Trigonal Sc4PdZnGa2 from first principles

The starting structure is a calculated one from the Alexandria database (agm004800830).

How was it computed?
Structure relaxed by r2SCAN in our DFT code. Also run on that structure: the hybrid HSE06 (our DFT code). Relaxed separately: PBEsol (our DFT code) and the machine-learned potential SevenNet-0.

Computing times, on virtual CPUs of a shared AMD EPYC server
Method | k-points | One run
r2SCAN (our DFT code) | 8×8×8 | 65 s on 1 CPU
r2SCAN (VASP) | 8×8×8 | not given
PBEsol (our DFT code) | 8×8×8 | 49 s on 1 CPU
r2SCAN+D3(BJ)-ATM (our DFT code) | 8×8×8 | 51 s on 1 CPU
HSE06 (our DFT code) | 8×8×8 | 67 s on 12 CPUs
SevenNet-0 | n/a | under 1 s on 1 CPU
One run is the wall time to compute the 8-atom cell from scratch, at fixed geometry with those k-points, plus any analysis of its bands, orbitals and charges, which differs between methods.

HSE06 tends to make a metal's bands too wide and its moments too large, so a GGA is often nearer to measurement. The density of states is a broadened average over interpolated bands, and can be 20% or more from the value at the Fermi level itself.

What does the calculation predict?
Property | r2SCAN | HSE06 | PBEsol | SevenNet-0
Formation energy (eV/atom) | −0.695 | n/a | −0.660 | −0.662
Volume per atom (Å³) | 18.45 | n/a | 17.97 | 18.84
Bulk modulus (GPa) | n/a | n/a | 95 | 80
Density of states at E_F (states/eV per atom) | 0.48 | 0.35 | 0.58 | n/a
Shear modulus (GPa) | n/a | n/a | 45 | 14
Debye temperature from elasticity (K) | n/a | n/a | 358 | 204
Highest phonon at Γ (cm⁻¹) | n/a | n/a | 238 | 168

It has no band gap in r2SCAN, and the states at the Fermi level are mainly Sc d. It has none in HSE06 either.

What is known of its stability?
At 0 K, PBEsol finds no imaginary vibration at the zone centre.

Where are the atoms?
{"space_group": "R-3m (No. 166, hexagonal axes)", "abc_angstrom": [4.711, 4.711, 23.035], "angles": [90, 90, 120], "sites": [["Sc", "6c", 0, 0, 0.1238], ["Sc", "6c", 0, 0, 0.374], ["Zn", "3b", 0, 0, 0.5], ["Ga", "6c", 0, 0, 0.2487], ["Pd", "3a", 0, 0, 0]]}